Orthorhombic ScHf3Ti2 from first principles

ScHf3Ti2 was modelled from ScZr5 (P-62m) by replacing Zr by Ti, then replacing 60% of the Ti by Hf in an ordered pattern.

r2SCAN: meta-GGA DFT (our DFT code), gave the structure
HSE06: hybrid DFT (our DFT code), relaxed for itself
PBEsol: plane-wave DFT (our DFT code), relaxed for itself

Computing times, on virtual CPUs of a shared AMD EPYC server
Method | k-points | One run
r2SCAN (our DFT code) | 9×9×8 | 2.4 min on 1 CPU
r2SCAN (VASP) | 9×9×8 | not given
PBEsol (our DFT code) | 9×9×8 | 94 s on 1 CPU
OFR2 (VASP) | 9×9×8 | not given
r2SCAN+SOC (our DFT code) | 9×9×8 | 3 min on 2 CPUs
HSE06 (our DFT code) | 7×7×7 | 63 s on 8 CPUs
HSE03 (our DFT code) | 7×7×7 | 64 s on 8 CPUs
One run is the wall time to compute the 6-atom cell from scratch, at fixed geometry with those k-points, plus any analysis of its bands, orbitals and charges, which differs between methods.

HSE06 tends to make a metal's bands too wide and its moments too large, so a GGA is often nearer to measurement. The density of states is a broadened average over interpolated bands, and can be 20% or more from the value at the Fermi level itself.

{"space_group": "Amm2 (No. 38)", "abc_angstrom": [4.892, 9.419, 5.434], "angles": [90, 90, 90], "sites": [["Sc", "2a", 0, 0, 0.0084], ["Hf", "4d", 0, 0.1714, 0.4941], ["Ti", "4e", 0.5, 0.1704, 0.1707], ["Hf", "2b", 0.5, 0, 0.6619]]}

Formation energy (eV/atom): r2SCAN gives 0.035, HSE06 gives 0.040, PBEsol gives 0.030
Volume per atom (Å³): r2SCAN gives 20.87, HSE06 gives 21.10, PBEsol gives 20.12
Bulk modulus (GPa): HSE06 gives 102, PBEsol gives 102
Density of states within 0.4 eV of E_F (states/eV per atom): r2SCAN gives 0.90, HSE06 gives 0.59, PBEsol gives 1.01
Shear modulus (GPa): HSE06 gives 64, PBEsol gives 55
Debye temperature from elasticity (K): HSE06 gives 322, PBEsol gives 297

It has no band gap in r2SCAN, and the states at the Fermi level are mainly Ti d and Hf d. It has none in HSE06 or HSE03 either.

At 0 K, r2SCAN finds no imaginary vibration at the zone centre. In r2SCAN it is unstable against its elements.